Crystal record: LiMnHf2F11 (Cm)

The starting structure is that of NaHf2TiF11 (Cm), with Ti replaced by Mn, and Na replaced by Li.

Method
VASP relaxed the atoms and the lattice in PBE+U, with PBE PAW potentials (Li_sv, F, Mn_pv, Hf_pv), a 520 eV cutoff, Gaussian smearing of 0.05 eV, U = 3.9 eV on Mn d and 5×5×3 k-points along the computed cell's own vectors. r2SCAN was run once at that geometry, with no U, from the same starting spins. The spins are collinear and spin–orbit coupling is left out, so no moment has an orbital part. An atom's moment is the part within a sphere round it, so the atoms' moments needn't add up to the cell's. In a test, such moments on V to Ni lay typically 0.2 to 0.4 μB from measured ordered moments.

Computing times, on virtual CPUs of a shared Intel Xeon server
Method | k-points | Work | Runs | Total CPU time
PBE+U (VASP) | 5×5×3 | 1 cell of 15 atoms, relaxed | 2 | 24 min
r2SCAN (VASP) | 5×5×3 | 1 cell of 15 atoms, fixed geometry | 1 | 37 min
A total includes any relaxation, mostly from another method's geometry, and further runs for band edges, spin states, other properties or references, whose cells and meshes can differ.

The PBE+U formation energy is against the pure elements, each relaxed by the same method but with no U on Mn. It includes the fitted corrections of Wang et al. (2021) that the Materials Project uses: −0.462 eV for each F and −1.668 eV for each Mn. In a test on known compounds, such values lay typically 0.05 eV per atom from measured enthalpies, and over 0.18 in one case of ten. It doesn't show whether the crystal is stable against other compounds.

Structure
The crystal is monoclinic, Cm (No. 8), with a = 8.941 Å, b = 6.805 Å, c = 7.832 Å, β = 116.5°. These and the sites are of the conventional cell, and the computed one has 15 atoms.

Element | Site | Position | Spin moment in PBE+U (μB) | Spin moment in r2SCAN (μB)
Li | 2a | 0.9904, 0, 0.9261 | 0.00 | 0.00
F | 4b | 0.4809, 0.2858, 0.2973 | 0.02 | 0.02
F | 4b | 0.4945, 0.2948, 0.7096 | 0.02 | 0.02
F | 2a | 0.2315, 0, 0.0821 | 0.00 | 0.00
F | 2a | 0.7510, 0, 0.8767 | 0.00 | 0.00
F | 2a | 0.2548, 0, 0.6503 | 0.02 | 0.02
F | 2a | 0.7277, 0, 0.3646 | 0.02 | 0.02
F | 4b | 0.4996, 0.1696, 0.0042 | 0.00 | 0.00
F | 2a | 0.4802, 0, 0.4984 | 0.00 | 0.00
Mn | 2a | 0.9912, 0, 0.4961 | 4.69 | 4.64
Hf | 2a | 0.4778, 0, 0.2252 | 0.02 | 0.02
Hf | 2a | 0.5053, 0, 0.7774 | 0.01 | 0.02

Results
Net spin moment of the 15-atom cell: PBE+U gives 5.00 μB, r2SCAN gives 5.00 μB
Formation energy: PBE+U gives −3.839 eV/atom
Volume: PBE+U gives 14.21 Å³ per atom

In PBE+U the state given has parallel spins, and a gap at the computed k-points. Its spins started with sizes of 5 μB on Mn. The crystal was relaxed from a start with parallel spins. No other order was tried, so the true one is left open. The relaxation kept the symmetry of the atoms and their starting spins. Any distortions of under 0.02 Å were then averaged out.